Relaxed structures: SrPd3O4

In SrPd3O4, one O atom in 16 was replaced by N, F or P. All runs used one cell of 32 atoms, in which the atoms and the lattice relaxed.

N substituting for O in SrPd3O4 (Pm-3n), 1 in 16, relaxed in r2SCAN (VASP):
{"group": "R32", "cell": {"a": 8.25, "c": 20.394}, "sites": [["N", "3b", 0, 0, 0.5], ["O", "3a", 0, 0, 0], ["O", "6c", 0, 0, 0.2488], ["O", "9d", 0, 0.4994, 0], ["O", "9e", 0, 0.5004, 0.5], ["O", "18f", 0.0011, 0.5001, 0.2505], ["Pd", "9d", 0, 0.7496, 0], ["Pd", "9e", 0, 0.7591, 0.5], ["Pd", "18f", 0.0002, 0.2504, 0.2496], ["Sr", "6c", 0, 0, 0.1249], ["Sr", "6c", 0, 0, 0.3724]]}

N substituting for O in SrPd3O4 (Pm-3n), 1 in 16, relaxed in PBEsol (VASP):
{"group": "R32", "cell": {"a": 8.188, "c": 20.235}, "sites": [["N", "3b", 0, 0, 0.5], ["O", "3a", 0, 0, 0], ["O", "6c", 0, 0, 0.2489], ["O", "9d", 0, 0.4992, 0], ["O", "9e", 0, 0.5011, 0.5], ["O", "18f", 0.001, 0.5001, 0.2504], ["Pd", "9d", 0, 0.7496, 0], ["Pd", "9e", 0, 0.7591, 0.5], ["Pd", "18f", 0.0001, 0.2503, 0.7503], ["Sr", "6c", 0, 0, 0.1249], ["Sr", "6c", 0, 0, 0.3726]]}

F substituting for O in SrPd3O4 (Pm-3n), 1 in 16, relaxed in r2SCAN (VASP):
{"group": "R32", "cell": {"a": 8.316, "c": 20.336}, "sites": [["F", "3b", 0, 0, 0.5], ["O", "3a", 0, 0, 0], ["O", "6c", 0, 0, 0.25], ["O", "9d", 0, 0.5009, 0], ["O", "9e", 0, 0.4936, 0.5], ["O", "18f", 0.0003, 0.5023, 0.25], ["Pd", "9d", 0, 0.7504, 0], ["Pd", "9e", 0, 0.7381, 0.5], ["Pd", "18f", 0.0025, 0.2524, 0.2499], ["Sr", "6c", 0, 0, 0.1245], ["Sr", "6c", 0, 0, 0.3731]]}

F substituting for O in SrPd3O4 (Pm-3n), 1 in 16, relaxed in PBEsol (VASP):
{"group": "R32", "cell": {"a": 8.253, "c": 20.178}, "sites": [["F", "3a", 0, 0, 0], ["O", "3b", 0, 0, 0.5], ["O", "6c", 0, 0, 0.2499], ["O", "9d", 0, 0.4929, 0], ["O", "9e", 0, 0.5011, 0.5], ["O", "18f", 0.0003, 0.5023, 0.75], ["Pd", "9d", 0, 0.7381, 0], ["Pd", "9e", 0, 0.7505, 0.5], ["Pd", "18f", 0.0028, 0.2526, 0.7499], ["Sr", "6c", 0, 0, 0.1268], ["Sr", "6c", 0, 0, 0.3755]]}

P substituting for O in SrPd3O4 (Pm-3n), 1 in 16, relaxed in r2SCAN (VASP):
{"group": "R32", "cell": {"a": 8.313, "c": 20.779}, "sites": [["O", "3a", 0, 0, 0], ["O", "6c", 0, 0, 0.2458], ["O", "9d", 0, 0.4997, 0], ["O", "9e", 0, 0.4841, 0.5], ["O", "18f", 0.0001, 0.5029, 0.2518], ["P", "3b", 0, 0, 0.5], ["Pd", "9d", 0, 0.7504, 0], ["Pd", "9e", 0, 0.7403, 0.5], ["Pd", "18f", 0.0058, 0.2564, 0.2492], ["Sr", "6c", 0, 0, 0.1236], ["Sr", "6c", 0, 0, 0.3635]]}

P substituting for O in SrPd3O4 (Pm-3n), 1 in 16, relaxed in PBEsol (VASP):
{"group": "R32", "cell": {"a": 8.254, "c": 20.592}, "sites": [["O", "3a", 0, 0, 0], ["O", "6c", 0, 0, 0.2459], ["O", "9d", 0, 0.5001, 0], ["O", "9e", 0, 0.4836, 0.5], ["O", "18f", 0.0004, 0.5031, 0.2518], ["P", "3b", 0, 0, 0.5], ["Pd", "9d", 0, 0.7505, 0], ["Pd", "9e", 0, 0.7389, 0.5], ["Pd", "18f", 0.0065, 0.2566, 0.2492], ["Sr", "6c", 0, 0, 0.1235], ["Sr", "6c", 0, 0, 0.3639]]}
